Relaxed structures: BaSnO3

The amount of Gd in BaSnO3 was varied, by putting it in place of one Ba atom in cells of 70, 40 and 20 atoms. In each cell the atoms and the lattice relaxed.

BaSnO3 (Pm-3m), relaxed in optB86b-vdW+U (VASP):
{"group": "Pm-3m", "cell": {"a": 4.147}, "sites": [["Ba", "1a", 0, 0, 0], ["O", "3c", 0, 0.5, 0.5], ["Sn", "1b", 0.5, 0.5, 0.5]]}

Gd substituting for Ba in BaSnO3 (Pm-3m), 7.14% Gd, spin-polarized, relaxed in PBEsol (our DFT code):
70
Lattice="4.1172 8.2476 -4.1197 8.263 -4.1303 4.1352 4.1229 -4.1369 -8.2598" pbc="T T T"
Sn 10.315 2.06 -10.335
O 8.241 2.367 -10.331
O 6.348 -0.004 -10.228
O 6.282 -2.226 -8.277
O 10.227 -1.956 -8.262
Ba 12.348 0.007 -8.253
O 10.362 1.932 -8.272
O 6.121 2.205 -8.272
O 6.344 6.026 -8.284
Ba 8.25 -0.039 -8.232
Ba 8.266 4.106 -8.223
Gd 16.341 -0.207 -8.061
O 4.122 -2.446 -6.524
O 14.43 -0.031 -6.496
O 10.2 -4.147 -6.318
O 12.399 -2.177 -6.318
O 6.022 -0.032 -6.311
O 8.24 1.939 -6.261
O 10.221 4.106 -6.3
Sn 6.17 -2.101 -6.22
Sn 10.311 -2.083 -6.197
Sn 14.439 -2.098 -6.178
Sn 6.178 2.049 -6.193
Sn 10.317 2.046 -6.189
Sn 6.161 6.197 -6.192
O 6.379 -4.149 -6.073
O 8.238 -1.946 -6.113
O 10.408 -0.012 -6.079
O 12.393 2.108 -6.091
O 4.122 2.173 -6.127
O 6.285 4.136 -6.03
Ba 8.249 4.081 -4.162
O 10.19 -6.037 -4.14
Ba 12.369 -4.153 -4.139
Ba 8.258 -4.122 -4.129
O 10.406 -2.167 -4.132
O 6.022 -1.975 -4.146
Ba 4.128 0.025 -4.094
Ba 8.247 -0.022 -4.125
Ba 12.36 -0.02 -4.117
O 6.277 1.938 -4.12
O 10.218 2.206 -4.108
Ba 4.115 4.083 -4.146
O 5.843 6.505 -4.131
O 8.257 -2.178 -2.166
O 1.925 -0.006 -2.226
O 12.391 1.909 -2.237
O 6.027 4.152 -2.211
O 8.257 5.994 -2.205
Sn 10.337 -6.214 -2.086
Sn 6.182 -2.077 -2.058
Sn 10.323 -2.079 -2.06
O 10.203 0.007 -2.134
O 4.12 1.939 -2.144
Sn 2.049 2.044 -2.057
Sn 6.192 2.068 -2.06
Sn 10.343 2.068 -2.053
O 10.49 -4.164 -1.956
O 6.309 -0.011 -1.957
O 4.102 -1.97 -1.896
O 8.282 2.225 -1.941
O 10.666 4.124 -1.702
Ba 8.28 -4.142 -0.008
O 6.315 -2.236 0.022
O 10.241 -1.971 0.007
Ba 4.12 0.011 0.004
Ba 8.243 -0.036 -0.004
O 10.624 2.049 0.015
Sn 6.219 -2.079 2.079
O 8.274 -1.884 2.157

Gd substituting for Ba in BaSnO3 (Pm-3m), 7.14% Gd, spin-polarized, relaxed in r2SCAN (our DFT code):
70
Lattice="4.1375 8.2748 -4.1385 8.2738 -4.1369 4.1384 4.137 -4.1372 -8.2772" pbc="T T T"
Sn 10.348 2.081 -10.366
O 8.269 2.322 -10.397
O 6.309 0.009 -10.303
O 6.259 -2.173 -8.299
O 10.295 -1.994 -8.287
Ba 8.276 -0.021 -8.264
Ba 12.39 0.019 -8.285
O 10.369 2.003 -8.302
O 6.18 2.171 -8.297
Ba 8.291 4.135 -8.256
O 6.321 6.101 -8.31
Gd 16.387 -0.174 -8.097
O 4.134 -2.378 -6.489
O 14.513 -0.011 -6.462
O 10.283 -4.144 -6.285
O 12.431 -2.113 -6.299
O 6.094 -0.021 -6.288
O 8.267 2.001 -6.253
O 10.293 4.131 -6.285
O 6.311 -4.148 -6.152
Sn 6.192 -2.093 -6.239
Sn 10.341 -2.072 -6.217
Sn 14.474 -2.084 -6.203
O 8.263 -1.998 -6.169
O 4.141 2.141 -6.176
Sn 6.201 2.066 -6.213
Sn 10.347 2.067 -6.215
O 12.427 2.091 -6.16
Sn 6.19 6.223 -6.214
O 10.393 0.004 -6.148
O 6.267 4.156 -6.1
O 10.266 -6.116 -4.155
Ba 12.404 -4.156 -4.157
O 6.086 -2.015 -4.161
Ba 4.134 4.108 -4.158
Ba 8.275 4.109 -4.175
Ba 8.277 -4.129 -4.149
O 10.397 -2.116 -4.149
Ba 4.143 0.025 -4.115
Ba 8.269 -0.011 -4.145
Ba 12.395 0 -4.135
O 6.263 1.996 -4.137
O 10.284 2.177 -4.13
O 5.92 6.471 -4.148
O 1.98 -0.004 -2.173
O 12.423 1.992 -2.186
O 6.098 4.168 -2.178
O 8.282 6.081 -2.182
Sn 10.352 -6.215 -2.095
Sn 6.2 -2.076 -2.07
O 8.278 -2.135 -2.143
Sn 10.348 -2.073 -2.075
O 10.279 0.017 -2.108
O 4.133 1.995 -2.121
Sn 2.06 2.051 -2.066
Sn 6.209 2.077 -2.072
Sn 10.368 2.081 -2.071
O 10.461 -4.162 -2.016
O 4.115 -2.013 -1.95
O 6.281 -0.005 -2.009
O 8.303 2.188 -1.992
O 10.628 4.142 -1.782
Ba 8.295 -4.14 -0.003
O 6.288 -2.185 0.016
O 10.295 -2.015 -0.002
Ba 4.13 0.01 -0.004
Ba 8.265 -0.023 -0.012
O 10.591 2.106 0.003
Sn 6.231 -2.079 2.076
O 8.29 -1.966 2.134

Gd substituting for Ba in BaSnO3 (Pm-3m), 12.5% Gd, spin-polarized, relaxed in PBEsol (our DFT code):
40
Lattice="8.2848 0 -0.0038 0 8.2316 0 -0.0038 0 8.2591" pbc="T T T"
O 1.801 1.655 0.011
Ba 4.232 4.119 0.025
O 1.801 6.582 0.011
Ba 8.278 4.119 0.055
O 6.598 0.003 1.634
O 2.231 4.119 1.806
O 4.146 1.896 1.987
Sn 6.235 2.038 2.047
Sn 6.235 6.199 2.047
O 4.146 6.341 1.987
Sn 2.05 2.045 2.056
Sn 2.05 6.193 2.056
O 0.001 2.253 2.176
O 6.07 4.119 2.248
O 0.001 5.984 2.176
O 1.966 0.003 2.337
Ba 4.058 0.003 4.126
Ba 8.279 0.003 4.092
O 6.147 1.797 4.127
O 2.099 2.281 4.149
Ba 0.009 4.119 4.107
Ba 4.138 4.119 4.116
O 2.099 5.956 4.149
O 6.147 6.441 4.127
O 2.149 0.003 6.001
O 6.341 4.119 5.971
Sn 2.052 2.059 6.214
Sn 6.197 2.058 6.19
Sn 2.052 6.178 6.214
Sn 6.197 6.179 6.19
O 8.265 1.774 6.273
O 4.126 2.144 6.294
O 4.126 6.093 6.294
O 8.265 6.463 6.273
O 1.929 4.119 6.464
O 6.241 0.003 6.565
Gd 8.229 0.003 7.988
Ba 4.104 0.003 8.255
O 6.294 2.265 8.251
O 6.294 5.972 8.251

Gd substituting for Ba in BaSnO3 (Pm-3m), 12.5% Gd, spin-polarized, relaxed in r2SCAN (our DFT code):
40
Lattice="8.2937 0 0.0009 0 8.2625 0 0.0009 0 8.282" pbc="T T T"
Ba 4.128 0.003 0.009
O 1.835 1.719 0.011
Ba 4.217 4.134 0.028
Ba 8.283 4.134 0.047
O 1.835 6.549 0.011
O 6.547 0.003 1.701
O 2.199 4.134 1.864
O 4.149 1.94 2.015
O 4.149 6.328 2.015
Sn 6.242 2.048 2.057
Sn 2.052 2.052 2.065
Sn 2.052 6.216 2.065
Sn 6.242 6.22 2.057
O 0.001 2.215 2.155
O 6.113 4.134 2.216
O 0.001 6.053 2.155
O 1.983 0.003 2.278
Ba 4.072 0.003 4.148
Ba 8.292 0.003 4.102
O 6.171 1.857 4.147
Ba 0.003 4.134 4.117
Ba 4.144 4.134 4.123
O 6.171 6.411 4.147
O 2.09 2.234 4.162
O 2.09 6.034 4.162
O 6.322 4.134 6.044
O 2.093 0.003 6.086
Sn 2.061 2.067 6.231
Sn 6.209 2.067 6.215
Sn 2.061 6.201 6.231
Sn 6.209 6.201 6.215
O 8.28 1.831 6.307
O 4.135 2.114 6.294
O 4.135 6.154 6.294
O 8.28 6.437 6.307
O 1.97 4.134 6.433
O 6.287 0.003 6.535
Gd 8.269 0.003 8.008
O 6.291 2.221 8.279
O 6.291 6.047 8.279

Gd substituting for Ba in BaSnO3 (Pm-3m), 25% Gd, spin-polarized, relaxed in PBEsol (our DFT code) (doubtful: the result may have an error that comes from the set-up or the analysis):
{"group": "I4mm", "cell": {"a": 8.256, "c": 8.317}, "sites": [["Ba", "2a", 0, 0, 0.509], ["Ba", "4b", 0, 0.5, 0.4931], ["Gd", "2a", 0, 0, 0.0767], ["O", "8c", 0.2039, 0.2039, 0.0009], ["O", "8d", 0, 0.2354, 0.2735], ["O", "8d", 0, 0.2618, 0.7092], ["Sn", "8c", 0.2454, 0.2454, 0.7545]]}

Gd substituting for Ba in BaSnO3 (Pm-3m), 25% Gd, spin-polarized, relaxed in optB86b-vdW+U (VASP) (doubtful: the result may have an error that comes from the set-up or the analysis):
{"group": "I4mm", "cell": {"a": 8.312, "c": 8.362}, "sites": [["Ba", "2a", 0, 0, 0.5093], ["Ba", "4b", 0, 0.5, 0.4927], ["Gd", "2a", 0, 0, 0.0765], ["O", "8c", 0.2034, 0.2034, 0.0011], ["O", "8d", 0, 0.2351, 0.2738], ["O", "8d", 0, 0.2619, 0.7089], ["Sn", "8c", 0.2454, 0.2454, 0.7544]]}

Gd substituting for Ba in BaSnO3 (Pm-3m), 25% Gd, spin-polarized, relaxed in r2SCAN (our DFT code) (doubtful: the result may have an error that comes from the set-up or the analysis):
{"group": "I4mm", "cell": {"a": 8.273, "c": 8.36}, "sites": [["Ba", "2a", 0, 0, 0.5088], ["Ba", "4b", 0, 0.5, 0.4944], ["Gd", "2a", 0, 0, 0.0741], ["O", "8c", 0.2067, 0.2067, 0.0005], ["O", "8d", 0, 0.2358, 0.2702], ["O", "8d", 0, 0.2601, 0.7133], ["Sn", "8c", 0.2456, 0.2456, 0.7542]]}
